Relaxed structures: ReMoO6

In a sheet of ReMoO6, a fraction x of the Mo atoms was replaced by Cr. Every composition used one cell of 16 atoms with 2 of these sites, and the atoms and the in-plane lattice relaxed.

A sheet of Re2CrMoO12, spin-polarized, relaxed in PBE (VASP):
16
Lattice="-3.746 3.7382 0 -3.746 -3.7382 0 0 0 19.2608" pbc="T T F"
O -3.63 0 6.527
O -0.116 0 6.527
Re -3.743 0 8.238
Re -0.003 0 8.238
O -3.746 -1.869 8.383
O -3.746 1.869 8.383
O -5.619 0 8.457
O -1.873 0 8.661
O -7.434 0 10.42
O -3.803 0 10.42
O -5.619 -1.866 10.816
O -5.619 1.866 10.816
Cr -5.619 0 11.105
Mo -1.873 0 11.096
O -5.619 0 12.66
O -1.873 0 12.772

A sheet of ReCrO6, spin-polarized, relaxed in PBE (VASP):
16
Lattice="-3.7238 3.695 0 -3.7238 -3.695 0 0 0 19.2049" pbc="T T F"
O -3.724 0 6.523
O 0 0 6.523
Re -3.724 0 8.242
Re 0 0 8.242
O -3.724 -1.847 8.384
O -3.724 1.847 8.384
O -5.586 0 8.584
O -1.862 0 8.584
O -3.724 0 10.408
O 0 0 10.408
O -1.862 -1.847 10.771
O -1.862 1.847 10.771
Cr -5.586 0 11.034
Cr -1.862 0 11.034
O -5.586 0 12.593
O -1.862 0 12.593
